Computed properties of Mo3Co3Ag2 (Pmm2)

Mo3Co3Ag2 was derived from Mo3Co3Pt2 (Pmm2; itself made from Mo3Al by substitution) by replacing Pt by Ag.

Method
Structure relaxed by PBEsol in a DFT program. Relaxed separately: the hybrid HSE06, the machine-learned potential SevenNet-l3i5 and r2SCAN.

Computing times, on virtual CPUs of a shared AMD EPYC server
Method | k-points | One run
PBEsol | 7×7×7 | 2 min on 1 CPU
r2SCAN | 7×7×7 | 2.3 min on 1 CPU
HSE06 | 6×6×6 | 2 min on 12 CPUs
SevenNet-l3i5 | n/a | under 1 s on 1 CPU
PBEsol+DMFT (w2dynamics) | 8×8×8 | not given
One run is the wall time to compute the 8-atom cell from scratch, at fixed geometry with those k-points, plus any analysis of its bands, orbitals and charges, which differs between methods. DMFT's k-points and times are for primitive cells, which can have fewer atoms, and one run covers its bands and all the iterations of its loop.

A machine-learned potential finds that this structure, once disturbed, distorts and gains at least 54 meV per atom. HSE06 tends to make a metal's bands too wide and its moments too large, so a GGA is often nearer to measurement. The density of states is a broadened average over interpolated bands, and can be 20% or more from the value at the Fermi level itself. Bulk Mo3Co3Ag2 was computed with parallel spins. At its relaxed geometry under PBEsol, the lower of two antiparallel starts ends within 15 meV per magnetic atom, so the true order is left open.

Properties
Property | Method and value
Formation energy (eV/atom) | PBEsol gives 0.496, SevenNet-l3i5 gives 0.430
Spin moment per atom (μB) | PBEsol gives 0.38, HSE06 gives 0.72, r2SCAN gives 0.67
Volume per atom (Å³) | PBEsol gives 13.88, SevenNet-l3i5 gives 14.49
Density of states at E_F (states/eV per atom) | PBEsol gives 1.08, HSE06 gives 0.52, r2SCAN gives 0.84
Highest phonon at Γ (cm⁻¹) | PBEsol gives 263, SevenNet-l3i5 gives 287

It has no band gap in PBEsol, and the states at the Fermi level are mainly Co d and Mo d. It has none in HSE06 either. Dynamical mean-field theory (PBEsol+DMFT in w2dynamics; U = 7.3 eV and J = 0.88 eV on Co d; U = 3.2 eV and J = 0.53 eV on Mo d) describes the paramagnet at 600 K. Such results depend on U and J. The paramagnet is a Fermi liquid. It has a mass enhancement of 1.9 and unscreened d moments of up to 0.8 μB.

Stability
At 0 K, PBEsol finds it unstable against strain. In PBEsol it is unstable against its elements.

Structure
The crystal is orthorhombic (Pmm2). Its primitive cell in extended XYZ format, in Å:
8
Lattice="4.7882 0 0 0 4.8269 0 0 0 4.8058" pbc="T T T"
Co 0 2.413 3.645
Co 3.602 0 2.26
Co 1.186 0 2.26
Mo 0 2.413 1.286
Mo 2.394 1.223 0.096
Mo 2.394 3.603 0.096
Ag 0 0 4.637
Ag 2.394 2.413 2.54